Relaxed structures: Cs2RbFeF6

In Cs2RbFeF6, the spins of the Fe atoms were started parallel, alternating in sign from one plane of Fe to the next, or absent. Indices refer to the conventional cell of the ordered crystal (I4/m). The atoms, the lattice and the sizes of the moments relaxed in each state.

Cs2RbFeF6 (I4/m), spins ferromagnetic, relaxed in PBEsol (Quantum ESPRESSO):
{"group": "I4/m", "cell": {"a": 6.472, "c": 9.225}, "sites": [["Cs", "4d", 0, 0.5, 0.25], ["F", "4e", 0, 0, 0.2886], ["F", "8h", 0.1818, 0.7603, 0.5], ["Fe", "2b", 0, 0, 0.5], ["Rb", "2a", 0, 0, 0]]}

Cs2RbFeF6 (I4/m), spins alternating (001) planes, relaxed in PBEsol (Quantum ESPRESSO):
{"group": "I4/m", "cell": {"a": 6.472, "c": 9.228}, "sites": [["Cs", "4d", 0, 0.5, 0.25], ["F", "4e", 0, 0, 0.2886], ["F", "8h", 0.1813, 0.2402, 0.5], ["Fe", "2b", 0, 0, 0.5], ["Rb", "2a", 0, 0, 0]]}

Cs2RbFeF6 (I4/m), spins alternating (110) planes, relaxed in PBEsol (Quantum ESPRESSO):
{"group": "I4/m", "cell": {"a": 6.472, "c": 9.228}, "sites": [["Cs", "4d", 0, 0.5, 0.25], ["F", "4e", 0, 0, 0.2886], ["F", "8h", 0.1812, 0.2403, 0.5], ["Fe", "2b", 0, 0, 0.5], ["Rb", "2a", 0, 0, 0]]}

Cs2RbFeF6 (started in I4/m), spins alternating (101) planes, relaxed in PBEsol (Quantum ESPRESSO):
{"group": "P-1", "cell": {"a": 6.472, "b": 6.472, "c": 6.498, "alpha": 119.87, "beta": 119.86, "gamma": 90.0}, "sites": [["Cs", "2i", 0.25, 0.75, 0.5], ["F", "2i", 0.2598, 0.6813, 0.9998], ["F", "2i", 0.2887, 0.2885, 0.5772], ["F", "2i", 0.3187, 0.2599, 0.0001], ["Fe", "1e", 0.5, 0.5, 0], ["Rb", "1a", 0, 0, 0]]}

Cs2RbFeF6 (I4/m), no spin, relaxed in PBEsol (Quantum ESPRESSO):
{"group": "I4/m", "cell": {"a": 6.367, "c": 9.003}, "sites": [["Cs", "4d", 0, 0.5, 0.25], ["F", "4e", 0, 0, 0.2931], ["F", "8h", 0.2063, 0.7923, 0.5], ["Fe", "2b", 0, 0, 0.5], ["Rb", "2a", 0, 0, 0]]}
